Crystal record: Zr2SnPtS8 (C2/c)

This crystal was derived from TiSnS4 (Imma; itself made from SnS2 by substitution) by replacing Ti by Zr, then replacing 50% of the Sn by Pt in an ordered pattern, then rearranging the Zr and Pt atoms into a pattern of space group C2/c.

We optimised the atoms and lattice with plane-wave PBE in our DFT code, keeping the symmetry. We then ran the hybrid PBEsol0 (VASP) and r2SCAN+SOC (our DFT code) on the result.

Computing times, on virtual CPUs of a shared Intel Xeon (Granite Rapids) server
Method | k-points | One run
PBE (our DFT code) | 4×4×2 | 3.1 min on 1 CPU
r2SCAN+SOC (our DFT code) | 4×4×2 | 7 min on 6 CPUs
PBEsol0 (VASP) | 2×2×1 | not given
One run is the wall time to compute the 24-atom cell from scratch, at fixed geometry with those k-points, plus any analysis of its bands, orbitals and charges, which differs between methods.

The formation energy's elemental references include the S8 molecule.

Monoclinic, C2/c (No. 15), with a = 12.959 Å, b = 7.155 Å, c = 12.668 Å, β = 108.4°
S 8f (0.1197, 0.231, 0.1166), 8f (0.1171, 0.236, 0.6192), 8f (0.1164, 0.499, 0.3710), 8f (0.1198, 0.003, 0.3864)
Zr 4b (0, 1/2, 0), 4e (0, 0.247, 3/4)
Pt 4a (0, 0, 0)
Sn 4c (1/4, 1/4, 0)

Zr has 6 S at 2.54 to 2.63 Å; Sn has 6 S at 2.57 to 2.67 Å; Pt has 6 S at 2.43 to 2.45 Å.

Property | Method and value
Band gap (eV) | PBE gives 0.69, PBEsol0 gives 2.00, r2SCAN+SOC gives 0.90
Formation energy (eV/atom) | PBE gives −0.896
Volume per atom (Å³) | PBE gives 23.23
Bulk modulus (GPa) | PBE gives 34
Harmonic-mean electron mass (m_e) | PBE gives 0.729
Shear modulus (GPa) | PBE gives 21

In PBE the gap is direct in this ordered cell; the valence edge is mainly S p; the conduction edge is mainly S p and Sn s. The tight-binding model GFN1-xTB disagrees on the volume per atom, giving 20.25 Å³.

At 0 K, PBE finds it unstable, with imaginary vibration at the zone centre (down to 74i cm⁻¹). In PBE another ordering, of space group C2/m, lies 20 meV/atom lower.